Relaxed structures: Cu3SbS4

In Cu3SbS4, one Cu atom in 12 (site 2 of 2) was replaced by Be or Sc. All runs used one cell of 32 atoms, in which the atoms and the lattice relaxed.

Be substituting for Cu (site 2 of 2) in Cu3SbS4 (Pmn21), 1 in 12, relaxed in r2SCAN:
32
Lattice="-0.0459 6.4627 6.2632 -0.0494 -6.521 6.3237 7.5677 0.0312 -6.3509" pbc="T T T"
S 7.47 -1.162 -4.072
Sb 7.526 1.103 -3.188
S 3.728 1.353 -0.758
S 5.886 -2.297 -0.736
S 7.46 1.026 -0.746
Sb 3.763 -1.087 -0.414
Cu 5.68 2.278 -0.073
Cu 7.402 5.423 -0.075
Cu 5.597 -4.442 -0.02
S 3.751 -1.071 2.133
S 5.604 2.199 2.207
S 5.475 -4.355 2.262
S 1.941 2.389 2.324
Cu 5.583 -2.16 2.942
Cu 1.91 -2.108 2.958
Cu 3.739 1.061 2.969
Cu 5.68 4.202 3.23
S 3.647 5.31 3.233
Cu 3.686 -5.356 3.268
Be 1.823 4.298 3.35
S 5.612 -2.188 5.243
S 1.836 -2.169 5.26
S 3.707 1.101 5.258
S 1.571 4.138 5.462
S -0.013 -5.425 5.666
Cu 1.832 1.988 6.232
Cu 1.779 -4.175 6.36
Cu 0.123 -1.161 6.369
Sb 3.731 -1.086 6.394
S 1.939 2.177 8.502
S 0.083 -1.285 8.661
Sb 0.008 1.049 9.474

Be substituting for Cu (site 2 of 2) in Cu3SbS4 (Pmn21), 1 in 12, relaxed in PBEsol:
32
Lattice="0.0103 6.4593 6.2236 -0.0109 -6.4494 6.2132 7.4922 0.0073 -6.2188" pbc="T T T"
S 7.45 -1.197 -3.975
Sb 7.485 1.107 -3.096
S 5.785 -2.227 -0.802
S 3.746 1.251 -0.799
S 7.467 1.053 -0.615
Sb 3.747 -1.079 -0.06
Cu 5.59 -4.328 0.026
Cu 5.639 2.181 0.026
Cu 7.477 5.398 -0.004
S 5.427 -4.27 2.276
S 5.536 2.234 2.27
S 2.042 2.363 2.292
S 3.78 -1.037 2.417
S 3.653 5.318 2.615
Cu 1.883 -2.096 3.03
Cu 5.641 -2.159 3.073
Cu 3.756 1.114 3.105
Be 1.882 4.308 3.137
Cu 3.682 -5.408 3.174
Cu 5.605 4.314 3.175
S 1.731 -2.22 5.278
S 5.726 -2.207 5.336
S 1.695 4.219 5.266
S 3.744 1.205 5.352
S -0.003 -5.355 5.626
Sb 3.7 -1.099 6.233
Cu 1.853 2.134 6.18
Cu 1.856 -4.25 6.257
Cu 0.059 -1.099 6.276
S 2.048 2.263 8.426
S 0.107 -1.27 8.527
Sb 0.074 1.116 9.36

Be substituting for Cu (site 2 of 2) in Cu3SbS4 (Pmn21), 1 in 12, relaxed in HSE06:
32
Lattice="-0.0565 6.501 6.2641 -0.0502 -6.5644 6.3296 7.6318 0.0281 -6.3607" pbc="T T T"
S 7.553 -1.093 -4.07
Sb 7.56 1.119 -3.205
S 7.538 1.074 -0.823
S 5.895 -2.27 -0.715
S 3.756 1.289 -0.742
Sb 3.795 -1.101 -0.435
Cu 5.636 -4.46 -0.052
Cu 5.72 2.284 -0.09
Cu 7.45 5.479 -0.115
S 3.769 -1.119 2.067
S 5.697 2.166 2.231
S 5.551 -4.406 2.275
S 1.859 2.372 2.383
Cu 5.612 -2.166 2.945
Cu 1.926 -2.119 2.989
Cu 3.765 1.004 2.957
Cu 3.716 -5.449 3.247
Cu 5.741 4.232 3.222
S 3.648 5.277 3.227
Be 1.817 4.328 3.378
S 1.878 -2.173 5.308
S 5.626 -2.195 5.267
S 3.733 1.064 5.267
S 1.619 4.205 5.481
S -0.009 -5.425 5.574
Cu 1.868 2.01 6.231
Cu 1.806 -4.211 6.371
Cu 0.122 -1.138 6.357
Sb 3.769 -1.088 6.389
S 1.898 2.157 8.547
S 0.092 -1.258 8.7
Sb 0 1.042 9.455

Sc substituting for Cu (site 2 of 2) in Cu3SbS4 (Pmn21), 1 in 12, relaxed in r2SCAN:
32
Lattice="0.0064 6.6169 6.3742 0.0021 -6.5994 6.356 7.5689 -0.0061 -6.3599" pbc="T T T"
S 7.495 -1.227 -4.054
Sb 7.447 1.016 -3.137
S 7.566 -5.493 -0.694
S 5.894 -2.371 -0.691
S 7.531 1.101 -0.68
S 3.79 1.393 -0.699
Sb 3.839 -1.051 -0.289
Cu 5.618 -4.53 0.008
Cu 5.73 2.347 0.016
Cu 7.403 5.566 0.046
S 3.802 -1.098 2.246
S 1.92 2.094 2.247
S 5.543 -4.362 2.293
S 7.507 -1.074 2.264
S 5.585 2.315 2.304
Cu 1.942 -2.145 3.023
Cu 5.62 -2.197 3.06
Cu 3.823 1.024 3.092
Sb 7.565 1.227 3.223
Cu 3.764 -5.316 3.344
Sc 1.824 4.322 3.37
Cu 5.778 4.303 3.384
S 3.852 5.58 3.365
S 1.861 -2.182 5.33
S 5.706 -2.186 5.362
S 3.782 1.126 5.387
S 1.683 4.283 5.83
Cu 1.838 -4.259 6.301
Cu 0.103 -1.103 6.32
Cu 1.919 2.044 6.386
Sb 3.776 -1.097 6.456
S 2.012 2.274 8.671

Sc substituting for Cu (site 2 of 2) in Cu3SbS4 (Pmn21), 1 in 12, relaxed in PBEsol:
32
Lattice="0.0019 6.5512 6.3111 -0.0004 -6.5467 6.3063 7.5185 -0.0007 -6.3077" pbc="T T T"
S 7.46 -1.254 -4.026
Sb 7.379 1.013 -3.111
S 5.878 -2.365 -0.721
S 3.758 1.418 -0.726
S 7.513 -5.443 -0.625
S 7.486 1.088 -0.623
Sb 3.814 -1.04 -0.277
Cu 5.58 -4.481 0.007
Cu 5.688 2.308 0.004
Cu 7.361 5.514 0.037
S 7.443 -1.095 2.225
S 1.936 2.047 2.215
S 5.455 -4.302 2.257
S 3.784 -1.094 2.27
S 5.485 2.309 2.259
Cu 5.606 -2.181 3.042
Cu 1.924 -2.131 3.007
Cu 3.796 1.016 3.076
Sb 7.496 1.23 3.19
Cu 3.728 -5.292 3.306
Sc 1.8 4.262 3.319
Cu 5.726 4.279 3.323
S 3.819 5.532 3.291
S 1.835 -2.176 5.288
S 5.69 -2.187 5.317
S 3.756 1.135 5.34
S 1.649 4.234 5.768
Cu 1.821 -4.232 6.257
Cu 0.095 -1.1 6.263
Cu 1.908 2.035 6.315
Sb 3.759 -1.093 6.427
S 2.023 2.266 8.573

Sc substituting for Cu (site 2 of 2) in Cu3SbS4 (Pmn21), 1 in 12, relaxed in HSE06:
32
Lattice="0.0045 6.6576 6.4026 -0.0014 -6.6472 6.3917 7.6136 -0.0016 -6.3952" pbc="T T T"
S 7.533 -1.158 -4.071
Sb 7.485 1.034 -3.19
S 7.578 1.141 -0.808
S 5.89 -2.34 -0.653
S 3.805 1.305 -0.672
Sb 3.861 -1.076 -0.279
Cu 5.631 -4.562 -0.013
Cu 5.759 2.356 -0.007
Cu 7.42 5.632 0
S 3.822 -1.128 2.192
S 5.609 -4.433 2.329
S 7.578 -1.008 2.297
S 1.853 2.136 2.309
S 5.685 2.308 2.333
Cu 5.646 -2.203 3.078
Cu 1.957 -2.149 3.067
Cu 3.86 0.982 3.094
Sb 7.613 1.237 3.211
Cu 3.767 -5.41 3.369
Cu 5.826 4.342 3.42
S 3.823 5.545 3.404
Sc 1.786 4.367 3.467
S 1.912 -2.186 5.388
S 5.711 -2.201 5.392
S 3.808 1.088 5.4
S 0.001 -5.496 5.588
S 1.734 4.344 5.926
Cu 1.847 -4.284 6.332
Cu 0.124 -1.074 6.321
Cu 1.959 2.035 6.393
Sb 3.815 -1.1 6.483
S 1.965 2.251 8.732
